Relaxed structures: MnN

Films of MnN with (110) faces were cut to different thicknesses. Each has the bulk's composition, and bare surfaces. The in-plane lattice was held at the bulk's, and all atoms relaxed.

MnN (I4/m), relaxed in r2SCAN:
{"group": "I4/m", "cell": {"a": 7.486, "c": 3.014}, "sites": [["Mn", "8h", 0.138, 0.3136, 0], ["N", "8h", 0.0956, 0.7457, 0]]}

The (110) surface of MnN (I4/m), 5.3 Å film, relaxed in r2SCAN:
8
Lattice="5.5028 0.0008 0 -0.8264 2.8996 0 0 0 16.6178" pbc="T T F"
N 2.767 2.356 6.474
Mn 2.473 0.705 7.003
N 0.837 0.239 7.556
Mn 3.793 2.649 7.963
Mn 0.47 1.702 8.654
N 4.252 1.212 9.062
Mn 2.616 0.746 9.615
N 1.497 1.994 10.144

The (110) surface of MnN (I4/m), 5.3 Å film, relaxed in PBEsol:
8
Lattice="5.4646 0.0007 0 -0.8208 2.8798 0 0 0 16.6178" pbc="T T F"
N 2.754 2.342 6.47
Mn 2.456 0.7 7.005
N 0.824 0.235 7.549
Mn 3.758 2.628 7.973
Mn 0.475 1.692 8.644
N 4.23 1.206 9.069
Mn 2.598 0.741 9.613
N 1.479 1.978 10.148

The (110) surface of MnN (I4/m), 10.5 Å film, relaxed in r2SCAN:
16
Lattice="5.5028 0.0008 0 -0.8264 2.8996 0 0 0 21.8726" pbc="T T F"
N 2.681 2.332 6.538
Mn 2.415 0.688 7.068
N 0.768 0.219 7.522
Mn 3.75 2.636 8.024
Mn 0.444 1.694 8.664
N 4.215 1.201 9.037
Mn 2.704 0.771 9.95
N 1.302 1.939 10.185
N 3.374 0.962 11.688
Mn 1.972 2.13 11.922
N 0.461 1.699 12.835
Mn 4.232 1.206 13.209
Mn 0.926 0.264 13.848
N 3.909 2.682 14.351
Mn 2.261 2.212 14.805
N 1.995 0.569 15.335

The (110) surface of MnN (I4/m), 10.5 Å film, relaxed in PBEsol:
16
Lattice="5.4646 0.0007 0 -0.8208 2.8798 0 0 0 21.8726" pbc="T T F"
N 2.68 2.321 6.544
Mn 2.405 0.686 7.078
N 0.762 0.217 7.523
Mn 3.721 2.617 8.043
Mn 0.449 1.685 8.665
N 4.193 1.195 9.055
Mn 2.682 0.764 9.954
N 1.279 1.921 10.2
N 3.365 0.959 11.673
Mn 1.962 2.116 11.918
N 0.45 1.685 12.818
Mn 4.195 1.196 13.207
Mn 0.923 0.263 13.83
N 3.882 2.663 14.349
Mn 2.239 2.195 14.795
N 1.964 0.56 15.329

The (110) surface of MnN (I4/m), 15.8 Å film, relaxed in r2SCAN:
24
Lattice="5.5028 0.0008 0 -0.8264 2.8996 0 0 0 27.1273" pbc="T T F"
N 2.685 2.333 6.527
Mn 2.415 0.688 7.047
N 0.763 0.217 7.494
Mn 3.749 2.636 8.016
Mn 0.443 1.694 8.629
N 4.222 1.203 9.036
Mn 2.716 0.774 9.949
N 1.297 1.937 10.15
N 3.312 0.944 11.732
Mn 1.904 2.11 11.872
N 0.408 1.684 12.797
Mn 4.195 1.196 13.288
Mn 0.895 0.255 13.84
N 3.855 2.666 14.331
Mn 2.359 2.24 15.255
N 1.777 0.507 15.396
N 2.966 2.413 16.978
Mn 2.373 0.676 17.179
N 0.868 0.247 18.092
Mn 3.82 2.656 18.498
Mn 0.514 1.714 19.111
N 4.326 1.233 19.634
Mn 2.674 0.762 20.08
N 1.578 2.017 20.6
